Relaxed structures: TiSi2

One point defect at a time was put into strained TiSi2: Si vacancy; Si-on-Ti antisite; N interstitial. The perfect cell has 36 atoms. Its lattice was held, and the atoms relaxed.

TiSi2 (Fddd), under -3% of biaxial strain in the (010) plane, relaxed in PBE:
{"group": "Fddd", "origin": 2, "cell": {"a": 4.663, "b": 8.302, "c": 8.315}, "sites": [["Si", "16g", 0.125, 0.125, 0.4613], ["Ti", "8a", 0.125, 0.125, 0.125]]}

A neutral Si vacancy in TiSi2 (Fddd), under -3% of biaxial strain in the (010) plane, 36-atom cell, relaxed in PBE:
35
Lattice="-3.4258 6.0989 4.1576 -3.4258 6.0989 -4.1576 -7.2383 -4.0658 0" pbc="T T T"
Si -4.676 4.051 -3.456
Si -9.43 4.099 -3.429
Si -10.658 2.044 -2.794
Ti -8.276 2.036 -2.079
Ti -3.53 2.03 -2.079
Ti -5.797 6.104 -2.088
Ti -10.545 6.163 -2.032
Si -4.771 -0.003 -1.381
Si -7.035 4.069 -1.381
Si -2.284 4.066 -1.356
Si -11.805 4.087 -1.347
Si -7.145 -0.003 -0.714
Si -9.422 4.067 -0.722
Si -4.661 4.069 -0.714
Si -6.955 8.125 -0.719
Ti -5.903 2.033 -0.077
Ti -3.635 -2.011 0.002
Ti -10.65 2.031 0.007
Ti -1.157 2.035 0.007
Ti -8.171 6.077 0.002
Ti -5.71 10.165 0.017
Si -8.259 2.019 0.727
Si -3.547 2.047 0.727
Si -10.556 6.114 0.702
Si -5.802 6.066 0.729
Si -9.329 8.132 1.234
Si -4.773 0.085 1.404
Si -7.033 3.981 1.404
Si -2.284 4.066 1.369
Si -4.574 8.121 1.363
Ti -4.686 4.002 2.125
Ti -9.435 4.062 2.07
Si -3.427 6.078 2.811
Si -8.277 2.04 3.439
Si -5.81 6.098 3.435

A neutral Si-on-Ti antisite in TiSi2 (Fddd), under -3% of biaxial strain in the (010) plane, 36-atom cell, relaxed in PBE:
{"group": "C222", "cell": {"a": 8.315, "b": 13.99, "c": 8.302}, "sites": [["Si", "2c", 0, 0.5, 0.5], ["Si", "4e", 0.1591, 0.5, 0], ["Si", "4f", 0.1508, 0, 0.5], ["Si", "8l", 0.0867, 0.2503, 0.7508], ["Si", "8l", 0.0879, 0.083, 0.2496], ["Si", "8l", 0.0897, 0.4168, 0.2504], ["Si", "8l", 0.1639, 0.1659, 0.9988], ["Si", "8l", 0.1703, 0.3303, 0.5013], ["Ti", "2a", 0, 0, 0], ["Ti", "4g", 0, 0.3338, 0], ["Ti", "4h", 0, 0.1677, 0.5], ["Ti", "4k", 0.25, 0.25, 0.2497], ["Ti", "8l", 0.2484, 0.4173, 0.7483]]}

A neutral N interstitial in TiSi2 (Fddd), under -3% of biaxial strain in the (010) plane, 36-atom cell, relaxed in PBE:
37
Lattice="-3.4258 6.0989 4.1576 -3.4258 6.0989 -4.1576 -7.2383 -4.0658 0" pbc="T T T"
Ti -7.071 4.053 -4.134
Si -9.407 4.064 -3.396
Si -4.676 4.1 -3.423
Si -10.658 2.051 -2.767
Si -5.896 2.061 -2.777
Ti -5.843 6.162 -2.159
Ti -8.291 2.065 -2.059
Ti -10.601 6.12 -2.053
Ti -3.518 2.024 -1.96
Si -9.535 0.052 -1.351
Si -4.852 -0.005 -1.34
Si -11.818 4.094 -1.305
Si -7.048 4.112 -1.342
Si -9.355 8.149 -1.31
Si -7.164 0.072 -0.722
Si -9.439 4.089 -0.696
Si -4.672 4.094 -0.696
Si -6.951 8.155 -0.661
Ti -8.304 -1.954 0.019
N -2.674 1.209 0.019
Ti -10.678 2.064 0.01
Ti -5.958 2.072 0.016
Ti -12.96 6.126 0.029
Ti -8.214 6.12 0.019
Si -8.31 2.067 0.739
Si -10.586 6.13 0.735
Si -5.819 6.14 0.7
Si -3.747 2.112 1.009
Si -11.819 4.096 1.344
Si -7.075 4.089 1.349
Si -4.843 -0.02 1.379
Si -9.538 0.06 1.386
Ti -9.456 4.082 2.092
Ti -4.674 4.097 2.098
Si -10.652 2.044 2.811
Si -5.886 5.921 3.188
Si -8.299 2.048 3.457
